Relaxed structures: Hf2AlTiC4

A uniaxial stress strained Hf2AlTiC4 along [100]. Positive strain is tensile. Indices refer to the conventional cell of the ordered crystal (Pmmm). On the tetragonal axes of the simpler crystal in which Ti and Al aren't told apart, [100] is of the type <100>. The atoms and the rest of the lattice relaxed, so that the only stress is the imposed one.

Hf2AlTiC4 (Pmmm), relaxed in LDA (GPAW):
{"group": "Pmmm", "cell": {"a": 3.155, "b": 4.397, "c": 6.337}, "sites": [["Al", "1h", 0.5, 0.5, 0.5], ["C", "1b", 0.5, 0, 0], ["C", "1d", 0.5, 0, 0.5], ["C", "2r", 0, 0.5, 0.2407], ["Hf", "2q", 0, 0, 0.2518], ["Ti", "1f", 0.5, 0.5, 0]]}

Hf2AlTiC4 (Pmmm), -0.5% uniaxial strain along [100], relaxed in LDA (GPAW):
{"group": "Pmmm", "cell": {"a": 3.14, "b": 4.401, "c": 6.346}, "sites": [["Al", "1h", 0.5, 0.5, 0.5], ["C", "1b", 0.5, 0, 0], ["C", "1d", 0.5, 0, 0.5], ["C", "2r", 0, 0.5, 0.2409], ["Hf", "2q", 0, 0, 0.2518], ["Ti", "1f", 0.5, 0.5, 0]]}

Hf2AlTiC4 (Pmmm), +0.5% uniaxial strain along [100], relaxed in LDA (GPAW):
{"group": "Pmmm", "cell": {"a": 3.171, "b": 4.393, "c": 6.327}, "sites": [["Al", "1h", 0.5, 0.5, 0.5], ["C", "1b", 0.5, 0, 0], ["C", "1d", 0.5, 0, 0.5], ["C", "2r", 0, 0.5, 0.2404], ["Hf", "2q", 0, 0, 0.2519], ["Ti", "1f", 0.5, 0.5, 0]]}

Hf2AlTiC4 (Pmmm), +1% uniaxial strain along [100], relaxed in LDA (GPAW):
{"group": "Pmmm", "cell": {"a": 3.187, "b": 4.389, "c": 6.318}, "sites": [["Al", "1h", 0.5, 0.5, 0.5], ["C", "1b", 0.5, 0, 0], ["C", "1d", 0.5, 0, 0.5], ["C", "2r", 0, 0.5, 0.24], ["Hf", "2q", 0, 0, 0.2519], ["Ti", "1f", 0.5, 0.5, 0]]}

Hf2AlTiC4 (Pmmm), +1% uniaxial strain along [100], other dimensions held, relaxed in LDA (GPAW):
{"group": "Pmmm", "cell": {"a": 3.187, "b": 4.397, "c": 6.337}, "sites": [["Al", "1h", 0.5, 0.5, 0.5], ["C", "1b", 0.5, 0, 0], ["C", "1d", 0.5, 0, 0.5], ["C", "2r", 0, 0.5, 0.2399], ["Hf", "2q", 0, 0, 0.2519], ["Ti", "1f", 0.5, 0.5, 0]]}
